Crystal record: YCr4As2 (Pnnm)

The starting structure is that of YNi4P2 (P42/mnm), with Ni replaced by Cr, and P replaced by As.

Method
VASP relaxed the atoms and the lattice in PBE, with PBE PAW potentials (Cr_pv, As, Y_sv), a 520 eV cutoff, Gaussian smearing of 0.1 eV and 7×4×2 k-points along the computed cell's own vectors. The spins are collinear and spin–orbit coupling is left out, so no moment has an orbital part. An atom's moment is the part within a sphere round it, so the atoms' moments needn't add up to the cell's. In a test, a search of spin orders like the one below ended with antiparallel spins for three in four known antiferromagnets, and with parallel ones for seven in eight ferromagnets.

Computing times, on virtual CPUs of a shared server
Method | k-points | Work | Runs | Total CPU time
PBE (VASP) | 7×4×2 | 1 cell of 28 atoms, relaxed | 27 | 64 h
A total includes any relaxation, mostly from another method's geometry, and further runs for band edges, spin states, other properties or references, whose cells and meshes can differ.

A machine-learned potential finds that the relaxed structure, once disturbed, distorts and gains about 43 meV per atom or more. The PBE formation energy is against the pure elements, each relaxed by the same method, and has no fitted corrections. In a test on known compounds, such values lay typically 0.05 eV per atom from measured enthalpies, and over 0.18 in one case of ten. It doesn't show whether the crystal is stable against other compounds.

Results
Property | Method and value
Net spin moment of the 28-atom cell | PBE gives 0.00 μB
Formation energy | PBE gives −0.326 eV/atom
Volume | PBE gives 14.95 Å³ per atom

In PBE the state given has no atom with a moment of 0.1 μB or more, and no gap or one of under 0.1 eV. Its spins started with sizes of 3 μB on Cr. The cell was doubled to hold this order. The crystal was first relaxed from a start with parallel spins, and two other patterns of signs were then tried at that geometry. The lower lay 4 meV per atom of Cr below the first state, so it was relaxed in its turn and is the one given. The first had parallel spins, with a net moment of 5.04 μB for this cell. So small a difference leaves the true order open. The relaxation kept the symmetry of the atoms and their starting spins. Any distortions of under 0.02 Å were then averaged out. The crystal started in the space group P42/mnm and ended in Pnnm. That change may belong to this one state at 0 K, and need not be seen in a sample.

Structure
The crystal is orthorhombic, Pnnm (No. 58), with a = 6.821 Å, b = 7.662 Å, c = 4.005 Å. These and the sites are of the conventional cell, and the computed one has 28 atoms.

Element | Site | Position | Spin moment in PBE (μB)
Cr | 4g | 0.0554, 0.6440, 0 | 0.00
Cr | 4g | 0.6287, 0.1132, 0 | 0.00
As | 4g | 0.2419, 0.1864, 0 | 0.00
Y | 2b | 0, 0, 1/2 | 0.00